Relaxed structures: Hf5In2

In Hf5In2, one In atom in 8 was replaced by Zn, Ga or Pb. All runs used one cell of 28 atoms, in which the atoms and the lattice relaxed.

Hf5In2 (P-1), relaxed in PBEsol:
{"group": "P-1", "cell": {"a": 3.104, "b": 6.996, "c": 7.641, "alpha": 111.76, "beta": 90.03, "gamma": 102.81}, "sites": [["Hf", "1a", 0, 0, 0], ["Hf", "2i", 0.1456, 0.2913, 0.4272], ["Hf", "2i", 0.2806, 0.5612, 0.8468], ["In", "2i", 0.4281, 0.8567, 0.2785]]}

Hf5In2 (P-1), relaxed in r2SCAN:
{"group": "P-1", "cell": {"a": 3.149, "b": 6.978, "c": 7.736, "alpha": 69.01, "beta": 89.95, "gamma": 76.97}, "sites": [["Hf", "1a", 0, 0, 0], ["Hf", "2i", 0.1451, 0.7092, 0.429], ["Hf", "2i", 0.2811, 0.4382, 0.8464], ["In", "2i", 0.4281, 0.1442, 0.276]]}

Zn substituting for In in Hf5In2 (P-1), 1 in 8, relaxed in PBEsol:
28
Lattice="-2.8218 3.1125 7.0967 -6.6853 -4.671 -0.0472 3.862 -4.6704 7.145" pbc="T T T"
Hf -4.208 -3.117 1.066
In -1.747 -1.539 1.958
Hf -6.018 -4.652 3
Hf -3.56 -6.221 4.041
Hf -3.567 -3.121 4.04
Hf -3.51 0.002 4.007
In -1.082 -4.683 5.147
In -7.773 -3.102 5.079
In -1.078 -1.572 5.14
Hf -5.33 -4.669 5.996
Hf 1.373 -3.128 6.048
Hf -5.303 -1.548 5.993
Hf -2.872 -6.253 7.122
Hf -2.819 -3.117 7.108
Hf -2.81 -0.004 7.109
Hf 3.825 -4.642 7.169
Hf -0.291 -4.654 8.208
Hf -7.016 -3.099 8.165
Hf -0.282 -1.586 8.206
In -4.567 -4.69 9.063
Zn 2.11 -3.114 9.067
In -4.566 -1.559 9.066
Hf -2.136 -6.233 10.143
Hf -2.088 -0.013 10.15
Hf -2.071 -3.112 10.151
Hf 0.361 -1.564 11.152
In -3.899 -4.658 12.25
Hf -1.427 -3.113 13.128

Ga substituting for In in Hf5In2 (P-1), 1 in 8, relaxed in PBEsol:
28
Lattice="-2.8671 3.1031 7.0663 -6.7436 -4.6554 -0.0279 3.8753 -4.6543 7.0939" pbc="T T T"
Hf -4.225 -3.105 1.063
In -1.762 -1.547 1.965
Hf -6.06 -4.632 2.987
Hf -3.61 -6.204 4.036
Hf -3.609 -3.106 4.028
Hf -3.566 0.008 4.001
In -1.106 -4.666 5.123
In -7.855 -3.09 5.08
In -1.101 -1.558 5.11
Hf -5.392 -4.649 5.971
Hf 1.358 -3.113 6.028
Hf -5.371 -1.542 5.966
Hf -2.919 -6.226 7.099
Hf 3.824 -4.629 7.118
Hf -2.859 -3.11 7.078
Hf -2.86 -0.002 7.075
Hf -7.099 -3.093 8.141
Hf -0.3 -4.634 8.167
Hf -0.298 -1.58 8.162
In -4.633 -4.661 9.036
Ga 2.098 -3.102 8.981
In -4.63 -1.556 9.031
Hf -2.172 -6.216 10.086
Hf -2.125 -3.107 10.101
Hf -2.127 -0.008 10.102
Hf 0.31 -1.56 11.096
In -3.975 -4.649 12.189
Hf -1.49 -3.107 13.06

Pb substituting for In in Hf5In2 (P-1), 1 in 8, relaxed in PBEsol:
28
Lattice="-2.9284 3.1096 7.0678 -6.8356 -4.6654 -0.0063 3.9064 -4.6648 7.0744" pbc="T T T"
Hf -4.287 -3.11 1.076
In -1.797 -1.603 1.961
Hf -6.1 -4.673 3.024
Hf -3.674 -3.107 4.044
Hf -3.675 -6.221 4.053
Hf -3.671 -0.008 4.051
In -1.133 -4.661 5.09
In -7.96 -3.114 5.145
In -1.133 -1.551 5.096
Hf -5.474 -4.665 5.982
Hf 1.35 -3.109 5.981
Hf -5.482 -1.553 5.984
Hf -2.903 -6.201 7.059
Hf -2.914 -3.109 7.064
Hf -2.932 -0.006 7.062
Hf -2.924 3.094 7.058
Hf -0.382 -4.684 8.149
Hf -0.387 -1.534 8.15
Hf -7.221 -3.111 8.159
In -4.72 -4.62 9.031
Pb 2.112 -3.108 9.023
In -4.725 -1.559 9.035
Hf -2.19 -6.212 10.1
Hf -2.181 -3.111 10.089
Hf -2.189 -0.002 10.089
Hf 0.238 -1.549 11.128
In -4.065 -4.668 12.164
Hf -1.586 -3.116 13.054

Pb substituting for In in Hf5In2 (P-1), 1 in 8, relaxed in r2SCAN:
28
Lattice="-2.9219 3.1457 7.1654 -6.8514 -4.7199 -0.0191 3.9299 -4.7214 7.1865" pbc="T T T"
Hf -4.296 -3.146 1.087
In -1.795 -1.622 1.974
Hf -6.11 -4.727 3.065
Hf -3.674 -6.296 4.098
Hf -3.672 -3.145 4.09
Hf -3.672 -0.008 4.097
In -1.126 -4.717 5.177
In -7.968 -3.151 5.219
In -1.126 -1.57 5.183
Hf -5.472 -4.72 6.055
Hf 1.368 -3.147 6.07
Hf -5.481 -1.572 6.057
Hf -2.897 -6.276 7.157
Hf -2.909 -3.147 7.162
Hf -2.926 -0.006 7.16
Hf -2.914 3.132 7.155
Hf -0.37 -4.739 8.272
Hf -7.226 -3.148 8.267
Hf -0.374 -1.555 8.274
In -4.714 -4.675 9.141
Pb 2.136 -3.146 9.148
In -4.718 -1.579 9.145
Hf -2.17 -3.149 10.241
Hf -2.177 -0.003 10.242
Hf -2.176 -6.286 10.251
Hf 0.261 -1.569 11.286
In -4.051 -4.723 12.347
Hf -1.561 -3.154 13.239
